Relaxed structures from a DFT study of Pd on C's site in SiC (F-43m)

They can include metastable forms and reference structures, such as a clean host or a free molecule. Learned potentials proposed many of the starting structures, and made any amorphous part.

A periodic cell (C71PdSi72, charge +2), relaxed in r2SCAN:
144
Lattice="-8.7134 -6.535 6.535 -8.7134 -6.535 -6.535 8.7134 -6.535 6.535" pbc="T T T"
Si -6.338 -6.733 -4.159
C -7.632 -7.66 -3.231
C -5.41 -5.44 -3.233
Si -10.883 -8.711 -2.182
Si -8.713 -6.534 -2.155
Si -6.527 -8.753 -2.138
Si -4.319 -6.548 -2.14
C -11.974 -9.798 -1.093
C -7.628 -9.819 -1.074
C -3.267 -9.803 -1.09
C -9.801 -7.625 -1.087
C -5.443 -7.629 -1.083
C -3.257 -5.443 -1.075
Si -8.713 -13.065 0.007
Si -10.886 -10.89 -0.003
Si -6.533 -10.902 0.007
Si -2.2 -10.892 0.001
Si -8.716 -8.72 0.005
Si -4.357 -8.718 0.006
Si 0.001 -8.691 -0.001
Si -6.538 -6.538 0.004
Si -2.171 -6.532 0.007
Si -4.363 -4.363 0.006
Si -2.213 -2.219 -0.013
C -9.806 -14.158 1.09
C -5.441 -14.158 1.09
C -11.981 -11.981 1.087
C -7.625 -11.982 1.09
C -3.267 -11.98 1.091
Pd 1.088 -11.98 1.086
C -9.806 -9.805 1.091
C -5.444 -9.806 1.089
C -1.124 -9.767 1.083
C -7.624 -7.629 1.087
C -3.278 -7.612 1.087
C 1.092 -7.625 1.087
C -1.079 -5.45 1.092
C -5.454 -5.447 1.09
C -3.274 -3.284 1.095
C 1.087 -3.268 1.089
C -1.124 -1.124 1.096
Si -10.889 -13.072 2.179
Si -6.532 -13.063 2.171
Si -2.199 -13.07 2.178
Si -13.048 -10.893 2.177
Si -8.716 -10.9 2.172
Si -4.362 -10.89 2.181
Si -10.894 -8.717 2.173
Si -6.535 -8.718 2.173
Si -2.215 -8.676 2.194
Si 2.179 -8.693 2.178
Si -8.711 -6.54 2.172
Si -4.365 -6.531 2.177
Si 0.005 -6.535 2.184
Si -2.168 -4.364 2.175
Si 2.175 -4.361 2.182
Si -0.001 -2.201 2.179
Si -0.197 -10.695 2.376
C -11.976 -14.165 3.272
C -3.265 -14.161 3.268
C -7.627 -14.144 3.254
C -9.808 -11.981 3.266
C -5.444 -11.981 3.267
C -1.124 -11.988 3.302
C -11.982 -9.803 3.268
C -7.622 -9.816 3.254
C -3.274 -9.799 3.273
C 1.097 -9.769 3.301
C -9.805 -7.63 3.26
C -5.449 -7.626 3.267
C -1.09 -7.621 3.274
C 3.268 -7.624 3.267
C -3.257 -5.452 3.256
C 1.092 -5.449 3.272
C -1.086 -3.271 3.269
C 3.269 -3.273 3.273
Si -6.525 -15.209 4.318
Si -8.724 -8.752 4.319
Si -6.536 -6.536 4.336
Si -4.317 -4.344 4.321
Si -10.885 -15.252 4.361
Si -8.715 -13.065 4.352
Si -4.356 -13.066 4.352
Si -10.892 -10.896 4.355
Si -6.535 -10.896 4.353
Si -2.214 -10.878 4.395
Si 2.179 -10.891 4.379
Si -4.364 -8.711 4.361
Si -0.008 -8.68 4.396
Si 4.351 -8.717 4.355
Si -2.177 -6.533 4.362
Si 2.182 -6.533 4.363
Si 0 -4.365 4.361
Si 4.357 -4.363 4.36
C -7.63 -16.303 5.41
C -9.802 -14.157 5.446
C -5.442 -14.153 5.441
C -7.625 -11.981 5.442
C 1.089 -11.979 5.446
C -9.803 -9.81 5.442
C -5.449 -9.805 5.446
C 3.269 -9.804 5.448
C -7.618 -7.66 5.412
C -3.269 -7.626 5.446
C 5.444 -7.631 5.441
C -5.412 -5.453 5.411
C -1.091 -5.448 5.449
C 3.273 -5.449 5.45
C -3.277 -11.985 5.458
C -1.091 -9.8 5.454
C 1.095 -7.614 5.461
Si -6.337 -17.229 6.336
Si -8.912 -6.733 6.336
Si -4.32 -15.212 6.52
Si -6.536 -13.065 6.53
Si -2.17 -13.065 6.537
Si -8.712 -10.899 6.534
Si -4.363 -10.895 6.539
Si 0.004 -10.887 6.542
Si -6.537 -8.736 6.536
Si -2.178 -8.711 6.54
Si 2.182 -8.712 6.542
Si -4.335 -6.535 6.534
Si 4.356 -6.54 6.534
C -5.411 -16.304 7.631
C -3.258 -14.146 7.626
C -5.453 -11.979 7.623
C -1.081 -11.982 7.624
C -3.257 -9.816 7.62
C 1.091 -9.8 7.627
C -5.411 -7.66 7.617
Si -4.365 -13.067 8.707
Si -2.17 -10.898 8.709
Si 2.177 -10.89 8.712
Si -4.32 -8.753 8.727
Si -0.001 -8.709 8.709
Si 4.359 -8.713 8.709
C -3.278 -11.978 9.788
C 1.088 -11.983 9.803
C -1.088 -9.802 9.8
C 3.272 -9.8 9.799
Si -2.214 -13.084 10.852
Si 0 -10.892 10.869
C -1.125 -11.974 11.945

A periodic cell (C71PdSi72, charge +1, atomic moments summing to 0.4 μB), relaxed in r2SCAN:
144
Lattice="-8.7134 -6.535 6.535 -8.7134 -6.535 -6.535 8.7134 -6.535 6.535" pbc="T T T"
Si -6.444 -6.66 -4.232
C -7.636 -7.656 -3.238
C -5.427 -5.446 -3.243
Si -10.877 -8.71 -2.185
Si -6.532 -8.74 -2.155
Si -8.716 -6.538 -2.162
Si -4.338 -6.546 -2.156
C -11.953 -9.798 -1.094
C -7.627 -9.814 -1.081
C -3.267 -9.802 -1.093
C -9.801 -7.624 -1.085
C -5.447 -7.63 -1.087
C -3.264 -5.445 -1.082
Si -0.123 -0.124 -0.093
Si -8.71 -13.069 0.004
Si -10.881 -10.893 -0.001
Si -6.534 -10.896 0.002
Si -2.192 -10.891 -0.002
Si -8.714 -8.718 0.004
Si -4.357 -8.716 0
Si -0.007 -8.698 0.003
Si -6.536 -6.54 0.002
Si -2.176 -6.533 0.002
Si -4.362 -4.362 0.003
Si -2.199 -2.203 -0.008
C -5.442 -14.154 1.087
C -11.983 -11.983 1.086
C -7.624 -11.978 1.086
C -3.266 -11.981 1.089
C -9.803 -9.804 1.092
C -5.443 -9.804 1.087
C -1.114 -9.785 1.088
C -7.625 -7.627 1.088
C -3.272 -7.62 1.085
C 1.092 -7.628 1.086
C -5.45 -5.451 1.088
C -1.08 -5.451 1.086
C -3.268 -3.28 1.088
C 1.089 -3.272 1.091
C -1.116 -1.12 1.098
Si -10.889 -13.072 2.179
Si -6.533 -13.059 2.167
Si -2.19 -13.072 2.179
Si -13.052 -10.898 2.185
Si -8.713 -10.896 2.175
Si -4.358 -10.889 2.177
Si -10.89 -8.715 2.176
Si -6.535 -8.718 2.172
Si -2.199 -8.694 2.188
Si 2.175 -8.699 2.185
Si -8.712 -6.538 2.175
Si -4.359 -6.536 2.174
Si 0.003 -6.536 2.18
Si -2.167 -4.364 2.17
Si 2.177 -4.362 2.183
Si -0.003 -2.197 2.181
Si -0.124 -10.8 2.304
C -7.626 -14.139 3.249
C -11.978 -14.162 3.269
C -3.266 -14.16 3.267
C -9.806 -11.98 3.265
C -5.443 -11.976 3.262
C -1.119 -11.991 3.298
C -11.979 -9.803 3.271
C -7.622 -9.81 3.259
C -3.271 -9.801 3.271
C 1.091 -9.785 3.292
C -9.802 -7.627 3.263
C -5.448 -7.629 3.262
C -1.087 -7.625 3.27
C 3.267 -7.623 3.27
C -3.25 -5.453 3.25
C 1.09 -5.451 3.27
C -1.086 -3.275 3.267
C 3.268 -3.273 3.271
Si -6.516 -15.206 4.312
Si -4.352 -13.057 4.349
Si -8.721 -8.737 4.335
Si -6.54 -6.546 4.34
Si -4.313 -4.338 4.315
Si -10.887 -15.25 4.357
Si -8.715 -13.065 4.352
Si -10.892 -10.896 4.357
Si -6.535 -10.895 4.353
Si -2.199 -10.883 4.381
Si 2.18 -10.891 4.371
Si -4.362 -8.713 4.358
Si -0.004 -8.694 4.38
Si 4.354 -8.716 4.356
Si -2.174 -6.536 4.358
Si 2.181 -6.534 4.362
Si 0 -4.365 4.36
Si 4.358 -4.361 4.357
C -7.662 -16.293 5.398
C -9.804 -14.156 5.445
C -5.44 -14.134 5.439
C -7.625 -11.98 5.442
C 1.091 -11.982 5.446
C -9.803 -9.808 5.444
C -5.447 -9.805 5.445
C 3.268 -9.803 5.448
C -7.625 -7.652 5.427
C -3.264 -7.63 5.445
C 5.444 -7.628 5.443
C -5.4 -5.488 5.397
C -1.088 -5.451 5.448
C 3.271 -5.446 5.447
C -3.272 -11.979 5.455
C -1.088 -9.802 5.451
C 1.094 -7.62 5.455
Si -6.094 -16.989 6.092
Si -4.315 -15.207 6.513
Si -6.536 -13.061 6.532
Si -2.168 -13.061 6.537
Si -8.712 -10.897 6.532
Si -4.362 -10.894 6.539
Si 0.005 -10.889 6.538
Si -6.537 -8.73 6.535
Si -2.176 -8.714 6.538
Si 2.182 -8.713 6.54
Si -4.34 -6.546 6.538
Si 4.357 -6.535 6.532
Pd -7.4 -18.292 7.401
C -3.252 -14.141 7.627
C -5.45 -11.981 7.626
C -1.08 -11.978 7.624
C -3.263 -9.81 7.621
C 1.092 -9.803 7.626
C -5.427 -7.651 7.623
C -1.09 -7.623 7.624
C -5.401 -16.296 7.662
Si -4.36 -13.067 8.712
Si -2.174 -10.894 8.709
Si 2.179 -10.894 8.708
Si -4.337 -8.737 8.723
Si 0.001 -8.71 8.708
Si 4.362 -8.71 8.699
C -3.272 -11.979 9.795
C 1.089 -11.983 9.805
C -1.09 -9.802 9.797
C 3.274 -9.799 9.776
Si -2.199 -13.08 10.87
Si -0.008 -10.896 10.874
C -1.114 -11.981 11.961

A periodic cell (C35PdSi36, charge +2), relaxed in HSE06:
72
Lattice="0 -4.3567 8.7134 8.7134 0 4.3567 -4.3567 8.7134 0" pbc="T T T"
Pd 1.087 1.092 1.083
C -1.124 3.304 1.08
Si -2.215 4.389 2.191
Si 0.031 6.493 2.183
Si 2.377 -0.202 2.377
Si -0.197 2.376 2.375
C 1.077 -1.127 3.307
C -1.12 1.082 3.304
C 3.306 1.096 3.299
C 1.104 3.3 3.299
C -1.09 5.441 3.276
C 3.267 5.435 3.264
C 1.092 7.612 3.265
Si 2.155 6.494 4.346
Si 0 0.003 4.377
Si 4.396 -0.011 4.385
Si 2.184 2.183 4.37
Si 6.519 2.18 4.359
Si -0.01 4.374 4.39
Si 4.356 4.352 4.355
Si -2.171 6.502 4.396
C 3.277 -1.091 5.447
C 1.085 1.104 5.434
C 3.274 3.266 5.445
C 1.103 5.436 5.449
C 5.431 5.456 5.442
C 5.458 1.094 5.459
C -1.093 3.266 5.453
C -3.274 5.429 5.46
C 3.232 7.59 5.456
Si -0.003 -2.18 6.518
Si 2.192 0.037 6.5
Si 6.529 0.005 6.538
Si -0.002 2.18 6.538
Si 4.36 2.186 6.537
Si 2.188 4.348 6.54
Si -2.184 4.35 6.53
Si 0.039 6.545 6.512
Si 4.351 6.52 6.539
C 1.08 -1.055 7.584
C 5.453 -1.089 7.622
C -1.09 1.086 7.621
C 3.274 1.09 7.618
C -3.262 3.227 7.594
C 1.091 3.261 7.62
C 5.442 3.271 7.631
C -1.057 5.433 7.589
C 3.266 5.442 7.627
Si 2.378 -1.981 8.511
Si 6.54 -2.178 8.709
Si 0.001 0.014 8.71
Si 4.387 0.025 8.697
Si -2.181 2.157 8.713
Si 2.18 2.173 8.704
Si 6.506 2.194 8.748
Si 0.016 4.35 8.706
Si 4.347 4.354 8.716
C 5.437 -3.267 9.785
C 3.307 -1.062 9.811
C 7.621 -1.091 9.802
C 1.103 1.071 9.795
C 5.447 1.083 9.812
C -1.054 3.226 9.789
C 3.261 3.258 9.799
Si 4.379 -2.181 10.888
Si 2.183 0.004 10.887
Si 6.538 -0.006 10.897
Si 4.341 2.141 10.861
Si 2.146 4.343 10.855
C 7.585 -3.259 11.946
C 5.446 -1.09 11.982
Si 4.154 4.155 12.87

A periodic cell (C35PdSi36, charge +1, net moment 1 μB), relaxed in HSE06:
72
Lattice="0 -4.3567 8.7134 8.7134 0 4.3567 -4.3567 8.7134 0" pbc="T T T"
C -1.119 3.284 1.094
Si -2.204 4.373 2.192
Si 2.172 4.359 2.185
Si 0.011 6.51 2.189
Si 2.262 -0.127 2.31
Si -0.132 2.264 2.308
C 1.068 -1.121 3.304
C -1.126 1.08 3.308
C 3.282 1.089 3.291
C 1.087 3.283 3.288
C -1.096 5.44 3.278
C 3.264 5.437 3.268
C 1.089 7.612 3.268
Si 2.166 6.508 4.349
Si 4.225 8.587 4.274
Si -0.012 -0.003 4.377
Si 4.377 -0.007 4.368
Si 2.177 2.188 4.361
Si 6.521 2.178 4.364
Si -0.012 4.362 4.378
Si 4.351 4.352 4.359
Si -2.181 6.512 4.382
C 3.27 -1.091 5.433
C 1.077 1.109 5.43
C 3.268 3.266 5.446
C 1.106 5.436 5.436
C 5.449 1.087 5.458
C -1.096 3.267 5.453
C -3.276 5.433 5.462
C 5.43 5.449 5.451
C 3.235 7.592 5.46
Si -0.013 -2.188 6.53
Si 2.19 0.045 6.493
Si 6.53 0 6.543
Si -0.009 2.182 6.543
Si 4.359 2.19 6.537
Si -2.192 4.343 6.537
Si 2.18 4.347 6.541
Si 0.044 6.544 6.5
Si 4.343 6.52 6.546
C 5.462 -1.093 7.627
C 1.051 -1.048 7.581
C -1.095 1.088 7.631
C 3.27 1.104 7.622
C -3.278 3.241 7.618
C 1.085 3.261 7.627
C 5.441 3.269 7.634
C -1.046 5.406 7.579
C 3.26 5.436 7.633
Si 2.617 -1.743 8.274
Si 6.537 -2.182 8.716
Si -0.01 0.01 8.723
Si 4.396 0.037 8.701
Si -2.188 2.165 8.72
Si 2.176 2.179 8.711
Si 6.518 2.192 8.74
Si 0.005 4.343 8.718
Si 4.345 4.349 8.721
Pd 1.311 -3.037 9.575
C 5.434 -3.272 9.797
C 3.312 -1.053 9.841
C 7.614 -1.095 9.812
C 1.093 1.077 9.803
C 5.451 1.099 9.82
C -1.079 3.239 9.808
C 3.259 3.259 9.807
Si 4.369 -2.187 10.9
Si 6.532 -0.004 10.904
Si 4.343 2.158 10.881
Si 2.156 4.344 10.876
C 7.593 -3.271 11.97
C 5.443 -1.093 11.988

A periodic cell (C35PdSi36), relaxed in HSE06:
72
Lattice="0 -4.3567 8.7134 8.7134 0 4.3567 -4.3567 8.7134 0" pbc="T T T"
C -1.128 3.277 1.102
Si 2.169 4.348 2.195
Si -2.206 4.364 2.198
Si 0.005 6.507 2.195
Si 2.239 -0.107 2.293
Si -0.122 2.247 2.302
C 1.061 -1.118 3.299
C -1.127 1.079 3.312
C 3.275 1.083 3.295
C 1.079 3.278 3.298
C -1.101 5.433 3.281
C 3.259 5.436 3.273
C 1.087 7.608 3.27
Si 4.244 8.606 4.296
Si -0.015 -0.007 4.384
Si 4.367 -0.015 4.365
Si 2.172 2.181 4.369
Si 6.517 2.173 4.369
Si 4.345 4.348 4.359
Si -0.017 4.359 4.386
Si -2.184 6.515 4.377
Si 2.163 6.51 4.356
C 3.264 -1.094 5.414
C 1.079 1.098 5.442
C 3.263 3.265 5.447
C 1.098 5.441 5.444
C 5.442 1.081 5.463
C -1.101 3.258 5.454
C -3.279 5.431 5.465
C 5.426 5.444 5.455
C 3.239 7.595 5.457
Si -0.02 -2.19 6.541
Si 4.374 -2.157 6.526
Si 2.204 0.016 6.521
Si 6.534 -0.007 6.55
Si -0.011 2.177 6.547
Si 4.352 2.192 6.543
Si -2.193 4.333 6.544
Si 2.171 4.345 6.545
Si 4.336 6.519 6.549
C 1.024 -1.062 7.595
C 5.484 -1.098 7.63
C -1.102 1.086 7.635
C 3.267 1.122 7.625
C -3.289 3.237 7.622
C 1.081 3.255 7.632
C 5.441 3.265 7.639
C -1.05 5.378 7.582
C 3.258 5.428 7.637
Si 2.675 -1.69 8.218
Si 6.536 -2.184 8.718
Si -0.018 0.001 8.725
Si 4.369 0.006 8.685
Si -2.192 2.165 8.722
Si 2.175 2.18 8.713
Si 6.514 2.182 8.742
Si -0.006 4.334 8.719
Si 4.343 4.342 8.725
Pd 1.346 -2.983 9.538
C 5.429 -3.277 9.801
C 7.61 -1.101 9.817
C 1.089 1.072 9.807
C 5.438 1.09 9.818
C -1.087 3.233 9.818
C 3.255 3.257 9.813
C 3.301 -1.065 9.868
Si 4.359 -2.189 10.908
Si 6.524 -0.008 10.904
Si 4.34 2.154 10.885
Si 2.153 4.339 10.883
C 7.587 -3.279 11.977
C 5.442 -1.098 11.994

A periodic cell (C35PdSi36, charge -2), relaxed in HSE06:
72
Lattice="0 -4.3567 8.7134 8.7134 0 4.3567 -4.3567 8.7134 0" pbc="T T T"
C -1.111 3.271 1.097
Si -0.075 2.196 2.25
Si 2.183 4.347 2.187
Si -2.193 4.359 2.186
Si 0.007 6.486 2.188
Si 2.264 -0.077 2.301
C 1.073 -1.123 3.295
C -1.099 1.072 3.3
C 3.309 1.072 3.329
C 1.088 3.267 3.285
C -1.096 5.42 3.274
C 3.267 5.427 3.266
C 1.09 7.595 3.265
Si 4.19 8.61 4.269
Si -0.002 -0.006 4.376
Si 4.38 -0.016 4.382
Si 2.185 2.169 4.368
Si 6.535 2.158 4.363
Si 4.352 4.349 4.357
Si -0.013 4.355 4.38
Si -2.177 6.498 4.373
Si 2.167 6.487 4.354
C 3.269 -1.106 5.412
C 1.089 1.092 5.44
C -1.096 3.253 5.449
C 3.271 3.262 5.446
C 1.092 5.431 5.441
C 5.431 5.434 5.45
C 5.464 1.074 5.459
C -3.278 5.422 5.459
C 3.231 7.567 5.451
Si -0.023 -2.205 6.534
Si 2.216 0.011 6.517
Si 6.558 -0.003 6.539
Si -0.006 2.166 6.538
Si 4.362 2.173 6.533
Si -2.193 4.332 6.539
Si 2.178 4.352 6.537
Si 0.011 6.537 6.526
Si 4.34 6.509 6.538
C 1.028 -1.07 7.593
C 5.491 -1.101 7.62
C -1.096 1.084 7.631
C 3.276 1.115 7.62
C -3.291 3.229 7.614
C 1.085 3.254 7.628
C 5.453 3.255 7.631
C -1.064 5.372 7.582
C 3.265 5.424 7.631
Si 2.675 -1.693 8.248
Si 6.538 -2.197 8.714
Si -0.013 0.002 8.723
Si 4.391 0.024 8.682
Si -2.189 2.16 8.722
Si 2.183 2.167 8.706
Si 6.537 2.163 8.73
Si -0.021 4.335 8.719
Si 4.351 4.342 8.716
Pd 1.355 -3.06 9.474
C 5.417 -3.283 9.787
C 7.618 -1.105 9.808
C 1.103 1.064 9.802
C 5.459 1.089 9.808
C -1.08 3.218 9.821
C 3.261 3.249 9.8
C 3.335 -1.038 9.86
Si 4.355 -2.199 10.901
Si 6.536 -0.004 10.896
Si 4.344 2.14 10.873
Si 2.143 4.334 10.856
C 7.549 -3.293 11.925
C 5.452 -1.101 11.989

A periodic cell (C35PdSi36, charge -3, net moment 1 μB), relaxed in HSE06:
72
Lattice="0 -4.3567 8.7134 8.7134 0 4.3567 -4.3567 8.7134 0" pbc="T T T"
Pd 0.771 0.866 0.876
C -1.116 3.327 1.102
Si 2.294 -0.032 2.247
Si -2.194 4.392 2.19
Si 0.004 6.516 2.178
Si -0.132 2.301 2.338
C 1.103 -1.089 3.289
C -1.134 1.097 3.349
C 3.31 1.107 3.3
C 1.107 3.307 3.311
C -1.089 5.448 3.279
C 3.268 5.41 3.268
C 1.05 7.624 3.263
Si 2.185 6.529 4.33
Si -0.004 0.014 4.37
Si 4.371 0.01 4.38
Si 2.194 2.187 4.374
Si 6.552 2.193 4.376
Si -0.005 4.375 4.382
Si 4.353 4.361 4.364
Si -2.162 6.527 4.384
C 1.098 1.098 5.445
C -1.089 3.269 5.449
C 1.107 5.448 5.432
C 5.431 5.465 5.45
C 3.277 -1.084 5.45
C 5.469 1.096 5.46
C 3.278 3.269 5.458
C -3.268 5.441 5.457
C 3.234 7.593 5.502
Si 0.001 -2.168 6.531
Si 2.196 0.015 6.526
Si -0.006 2.181 6.532
Si 4.361 2.177 6.539
Si -2.158 4.363 6.53
Si 2.189 4.375 6.525
Si 0.03 6.535 6.511
Si 4.353 6.544 6.544
Si 6.554 0.021 6.553
C 1.101 -1.075 7.618
C 5.449 -1.084 7.618
C -1.078 1.083 7.627
C 3.276 1.084 7.622
C -3.204 3.205 7.564
C 1.092 3.267 7.614
C 5.443 3.274 7.63
C -1.036 5.446 7.573
C 3.272 5.454 7.626
Si 2.304 -2.137 8.647
Si 6.541 -2.176 8.715
Si 0.005 0.011 8.726
Si 4.365 0.006 8.711
Si -2.161 2.17 8.72
Si 2.186 2.174 8.701
Si 0.002 4.363 8.702
Si 4.347 4.365 8.71
Si 6.512 2.182 8.76
C 5.434 -3.266 9.781
C 3.298 -1.076 9.812
C 7.627 -1.084 9.8
C 1.112 1.083 9.807
C 5.425 1.079 9.809
C -1.055 3.245 9.799
C 3.26 3.267 9.757
Si 4.374 -2.176 10.887
Si 2.194 -0.007 10.889
Si 6.535 0.011 10.888
Si 4.316 2.16 10.873
Si 2.161 4.335 10.862
C 7.564 -3.207 11.917
C 5.453 -1.083 11.991
Si 3.9 3.896 12.582

A periodic cell (C35PdSi36, charge -1, net moment 1 μB), relaxed in HSE06:
72
Lattice="0 -4.3567 8.7134 8.7134 0 4.3567 -4.3567 8.7134 0" pbc="T T T"
C -1.118 3.272 1.096
Si 2.179 4.343 2.187
Si -2.197 4.36 2.188
Si 0.011 6.492 2.187
Si 2.257 -0.103 2.295
Si -0.102 2.22 2.272
C 1.069 -1.127 3.295
C -1.112 1.071 3.304
C 3.295 1.072 3.307
C 1.086 3.268 3.287
C -1.094 5.423 3.274
C 3.266 5.428 3.266
C 1.094 7.598 3.264
Si 4.228 8.611 4.285
Si -0.007 -0.01 4.377
Si 4.377 -0.02 4.37
Si 2.181 2.17 4.364
Si 6.529 2.162 4.363
Si 4.351 4.345 4.355
Si -0.011 4.353 4.38
Si -2.177 6.501 4.373
Si 2.171 6.495 4.352
C 3.27 -1.104 5.409
C 1.086 1.091 5.436
C -1.095 3.252 5.448
C 3.27 3.259 5.442
C 1.101 5.433 5.438
C 5.431 5.435 5.449
C 5.456 1.074 5.458
C -3.275 5.422 5.459
C 3.241 7.581 5.451
Si -0.018 -2.201 6.532
Si 2.213 0.012 6.513
Si 6.548 -0.008 6.541
Si -0.006 2.167 6.538
Si 4.359 2.178 6.534
Si -2.189 4.328 6.537
Si 2.179 4.344 6.536
Si 0.018 6.543 6.521
Si 4.341 6.509 6.54
C 1.028 -1.068 7.588
C 5.491 -1.104 7.622
C -1.097 1.08 7.629
C 3.274 1.114 7.619
C -3.286 3.231 7.616
C 1.086 3.25 7.626
C 5.45 3.256 7.631
C -1.053 5.371 7.579
C 3.265 5.421 7.63
Si 2.677 -1.694 8.221
Si 6.541 -2.195 8.712
Si -0.013 -0.001 8.721
Si 4.38 0.008 8.68
Si -2.187 2.158 8.72
Si 2.183 2.17 8.707
Si 6.527 2.168 8.734
Si -0.009 4.33 8.716
Si 4.35 4.338 8.717
Pd 1.363 -3.017 9.514
C 5.427 -3.284 9.792
C 7.616 -1.107 9.809
C 1.1 1.063 9.801
C 5.449 1.084 9.81
C -1.079 3.219 9.816
C 3.262 3.25 9.803
C 3.316 -1.063 9.86
Si 4.361 -2.199 10.901
Si 6.532 -0.01 10.896
Si 4.345 2.144 10.875
Si 2.154 4.334 10.867
C 7.576 -3.289 11.951
C 5.449 -1.104 11.988

A periodic cell (C35PdSi36, charge +2), relaxed in DD-RSH-CAM:
72
Lattice="0 -4.3567 8.7134 8.7134 0 4.3567 -4.3567 8.7134 0" pbc="T T T"
Pd 1.09 1.083 1.087
C -1.121 3.3 1.081
Si -2.214 4.387 2.19
Si 0.029 6.496 2.183
Si 2.376 -0.197 2.374
Si -0.193 2.373 2.371
C 1.081 -1.123 3.303
C -1.116 1.085 3.302
C 3.306 1.095 3.298
C 1.101 3.297 3.296
C -1.09 5.441 3.276
C 3.266 5.434 3.263
C 1.092 7.611 3.266
Si 2.157 6.495 4.348
Si 0.002 0.003 4.376
Si 4.396 -0.008 4.385
Si 2.184 2.184 4.369
Si 6.518 2.179 4.358
Si -0.008 4.373 4.39
Si 4.354 4.351 4.355
Si -2.172 6.504 4.394
C 3.278 -1.092 5.447
C 1.088 1.102 5.434
C 3.272 3.268 5.446
C 1.101 5.439 5.446
C 5.432 5.454 5.444
C 5.459 1.093 5.459
C -1.093 3.265 5.453
C -3.274 5.431 5.458
C 3.235 7.594 5.454
Si -0.003 -2.181 6.517
Si 2.191 0.034 6.503
Si 6.528 0.006 6.539
Si -0.001 2.18 6.538
Si 4.359 2.186 6.536
Si -2.186 4.351 6.528
Si 2.186 4.35 6.539
Si 0.039 6.543 6.514
Si 4.351 6.521 6.537
C 1.08 -1.059 7.587
C 5.453 -1.089 7.622
C -1.09 1.086 7.623
C 3.274 1.09 7.617
C -3.264 3.229 7.596
C 1.09 3.262 7.621
C 5.441 3.271 7.63
C -1.061 5.435 7.591
C 3.266 5.444 7.626
Si 2.373 -1.985 8.514
Si 6.54 -2.178 8.71
Si 0.002 0.015 8.711
Si 4.386 0.024 8.698
Si -2.183 2.156 8.714
Si 2.179 2.174 8.704
Si 6.506 2.192 8.748
Si 0.015 4.352 8.706
Si 4.347 4.354 8.715
C 5.438 -3.269 9.787
C 3.303 -1.066 9.807
C 7.622 -1.089 9.802
C 1.102 1.072 9.796
C 5.445 1.085 9.811
C -1.057 3.229 9.791
C 3.261 3.257 9.798
Si 4.379 -2.181 10.887
Si 2.183 0.003 10.885
Si 6.538 -0.004 10.896
Si 4.343 2.142 10.862
Si 2.148 4.343 10.856
C 7.588 -3.262 11.949
C 5.447 -1.09 11.981
Si 4.158 4.157 12.873

A periodic cell (C35PdSi36, charge +1, net moment 1 μB), relaxed in DD-RSH-CAM:
72
Lattice="0 -4.3567 8.7134 8.7134 0 4.3567 -4.3567 8.7134 0" pbc="T T T"
C -1.119 3.284 1.093
Si -2.204 4.372 2.192
Si 2.173 4.36 2.184
Si 0.011 6.51 2.189
Si 2.264 -0.128 2.311
Si -0.134 2.266 2.31
C 1.068 -1.121 3.304
C -1.126 1.08 3.309
C 3.282 1.089 3.291
C 1.088 3.283 3.287
C -1.096 5.44 3.277
C 3.264 5.437 3.267
C 1.089 7.613 3.268
Si 2.166 6.508 4.349
Si 4.223 8.585 4.272
Si -0.012 -0.003 4.377
Si 4.377 -0.007 4.368
Si 2.178 2.188 4.361
Si 6.521 2.178 4.363
Si -0.012 4.362 4.378
Si 4.351 4.352 4.358
Si -2.181 6.512 4.382
C 3.27 -1.091 5.433
C 1.078 1.11 5.43
C 3.268 3.266 5.446
C 1.106 5.436 5.435
C 5.449 1.088 5.458
C -1.096 3.267 5.453
C -3.276 5.433 5.462
C 5.431 5.449 5.451
C 3.235 7.592 5.46
Si -0.012 -2.187 6.53
Si 2.191 0.045 6.493
Si 6.53 0 6.543
Si -0.008 2.183 6.543
Si 4.359 2.19 6.537
Si -2.192 4.344 6.536
Si 2.18 4.348 6.541
Si 0.044 6.545 6.5
Si 4.343 6.52 6.546
C 5.462 -1.093 7.627
C 1.051 -1.048 7.581
C -1.095 1.088 7.631
C 3.27 1.104 7.622
C -3.278 3.241 7.618
C 1.086 3.261 7.627
C 5.441 3.269 7.634
C -1.046 5.407 7.579
C 3.26 5.436 7.633
Si 2.61 -1.75 8.282
Si 6.537 -2.181 8.716
Si -0.009 0.01 8.722
Si 4.396 0.036 8.7
Si -2.187 2.165 8.72
Si 2.176 2.18 8.711
Si 6.518 2.192 8.741
Si 0.006 4.344 8.718
Si 4.345 4.349 8.72
Pd 1.304 -3.044 9.582
C 5.435 -3.272 9.797
C 3.312 -1.052 9.841
C 7.615 -1.095 9.811
C 1.093 1.077 9.802
C 5.45 1.099 9.82
C -1.079 3.239 9.807
C 3.259 3.259 9.807
Si 4.369 -2.186 10.899
Si 6.533 -0.004 10.904
Si 4.343 2.158 10.881
Si 2.157 4.344 10.876
C 7.594 -3.271 11.97
C 5.443 -1.093 11.988
